Relaxed structures: Ti2PtCu

In Ti2PtCu, every Cu atom was replaced by Co, Ag or Au. Each began in the structure of Ti2PtCu, and the atoms and the lattice relaxed within its symmetry.

Ti2PtCu (P4/mmm), unstable to distortion according to a learned potential, relaxed in PBEsol (GPAW):
{"group": "P4/mmm", "cell": {"a": 3.142, "c": 5.944}, "sites": [["Cu", "1a", 0, 0, 0], ["Pt", "1b", 0, 0, 0.5], ["Ti", "2h", 0.5, 0.5, 0.2403]]}

Ti2PtCu (P4/mmm), unstable to distortion according to a learned potential, relaxed in RPBE (VASP):
{"group": "P4/mmm", "cell": {"a": 3.202, "c": 6.102}, "sites": [["Cu", "1a", 0, 0, 0], ["Pt", "1b", 0, 0, 0.5], ["Ti", "2h", 0.5, 0.5, 0.2418]]}

Ti2PtCu (P4/mmm), unstable to distortion according to a learned potential, relaxed in PBE (SIESTA):
{"group": "P4/mmm", "cell": {"a": 3.172, "c": 6.03}, "sites": [["Cu", "1a", 0, 0, 0], ["Pt", "1b", 0, 0, 0.5], ["Ti", "2h", 0.5, 0.5, 0.2404]]}

Ti2PtCo (P4/mmm), unstable to distortion according to a learned potential, relaxed in RPBE (VASP):
{"group": "P4/mmm", "cell": {"a": 3.24, "c": 5.676}, "sites": [["Co", "1a", 0, 0, 0], ["Pt", "1b", 0, 0, 0.5], ["Ti", "2h", 0.5, 0.5, 0.2361]]}

Ti2PtCo (P4/mmm), unstable to distortion according to a learned potential, relaxed in PBE (SIESTA):
{"group": "P4/mmm", "cell": {"a": 3.206, "c": 5.661}, "sites": [["Co", "1a", 0, 0, 0], ["Pt", "1b", 0, 0, 0.5], ["Ti", "2h", 0.5, 0.5, 0.2352]]}

Ti2PtAg (P4/mmm), relaxed in RPBE (VASP):
{"group": "P4/mmm", "cell": {"a": 2.862, "c": 8.201}, "sites": [["Ag", "1a", 0, 0, 0], ["Pt", "1b", 0, 0, 0.5], ["Ti", "2h", 0.5, 0.5, 0.266]]}

Ti2PtAg (P4/mmm), relaxed in PBE (SIESTA):
{"group": "P4/mmm", "cell": {"a": 2.839, "c": 8.124}, "sites": [["Ag", "1a", 0, 0, 0], ["Pt", "1b", 0, 0, 0.5], ["Ti", "2h", 0.5, 0.5, 0.2649]]}

Ti2PtAu (P4/mmm), relaxed in RPBE (VASP):
{"group": "P4/mmm", "cell": {"a": 2.897, "c": 7.922}, "sites": [["Au", "1a", 0, 0, 0], ["Pt", "1b", 0, 0, 0.5], ["Ti", "2h", 0.5, 0.5, 0.2593]]}

Ti2PtAu (P4/mmm), relaxed in PBE (SIESTA):
{"group": "P4/mmm", "cell": {"a": 2.877, "c": 7.855}, "sites": [["Au", "1a", 0, 0, 0], ["Pt", "1b", 0, 0, 0.5], ["Ti", "2h", 0.5, 0.5, 0.2591]]}

Ti2PtAu (P4/mmm), held on the lattice of Ti2PtCu, relaxed in PBEsol (GPAW):
{"group": "P4/mmm", "cell": {"a": 3.142, "c": 5.944}, "sites": [["Au", "1a", 0, 0, 0], ["Pt", "1b", 0, 0, 0.5], ["Ti", "2h", 0.5, 0.5, 0.2605]]}

Ti2PtAu (P4/mmm), held on the lattice of Ti2PtCu, relaxed in RPBE (VASP):
{"group": "P4/mmm", "cell": {"a": 3.202, "c": 6.103}, "sites": [["Au", "1a", 0, 0, 0], ["Pt", "1b", 0, 0, 0.5], ["Ti", "2h", 0.5, 0.5, 0.261]]}

Ti2PtAu (P4/mmm), held on the lattice of Ti2PtCu, relaxed in PBE (SIESTA):
{"group": "P4/mmm", "cell": {"a": 3.173, "c": 6.029}, "sites": [["Au", "1a", 0, 0, 0], ["Pt", "1b", 0, 0, 0.5], ["Ti", "2h", 0.5, 0.5, 0.2604]]}
